Trigonal CdZn2Al2O6 from first principles

This crystal was modelled from CdZn2In2O6 (R3m; itself made from Zn3In2O6 by substitution) by replacing In by Al.

How was it computed?
The DFT code relaxed the cell in PBE, with the DFT code's soft PAW datasets, plane waves to 420 eV, Gaussian smearing of 0.02 eV. That geometry also served for the hybrid HSE06 and r2SCAN. A copy was also relaxed with the machine-learned potential SevenNet-0.

Computing times, on virtual CPUs of a shared Intel Xeon (Granite Rapids) server
Method | k-points | One run
PBE | 8×8×8 | 1.9 min on 1 CPU
r2SCAN | 8×8×8 | 78 s on 1 CPU
HSE06 | 5×5×5 | 3.4 min on 2 CPUs
SevenNet-0 | n/a | under 1 s on 1 CPU
One run is the wall time to compute the 11-atom cell from scratch, at fixed geometry with those k-points, plus any analysis of its bands, orbitals and charges, which differs between methods.

What does the calculation predict?
Band gap (eV): PBE gives 0.75, HSE06 gives 2.19, r2SCAN gives 1.06
Formation energy (eV/atom): PBE gives −1.935, SevenNet-0 gives −1.987
Volume per atom (Å³): PBE gives 11.45, SevenNet-0 gives 11.51
Bulk modulus (GPa): SevenNet-0 gives 149
Harmonic-mean electron mass (m_e): PBE gives 0.276, r2SCAN gives 0.340
Harmonic-mean hole mass (m_e): PBE gives 1.28, r2SCAN gives 1.45

In PBE the gap is direct; the valence edge is mainly O p and Zn d.

What is known of its stability?
At 0 K, SevenNet-0 finds no imaginary vibration in a supercell of 44 atoms.

Where are the atoms?
The crystal is trigonal (R3m). Its primitive cell in extended XYZ format, in Å:
11
Lattice="3.1729 0 0 -1.5865 -2.7478 0 0 1.8319 -14.4499" pbc="T T T"
O 0 0 -3.775
O 1.586 -0.916 -10.955
O 1.586 -0.916 -5.699
O 0 0 -7.629
O 1.586 -0.916 -1.052
O 0 0 -13.683
Zn 1.586 -0.916 -3.078
Zn 0 0 -11.712
Cd 1.586 -0.916 -8.758
Al 0 0 -0.169
Al 0 0 -5.736

Zn has 4 O at 1.96 to 2.03 Å; Cd has 4 O at 2.15 to 2.20 Å.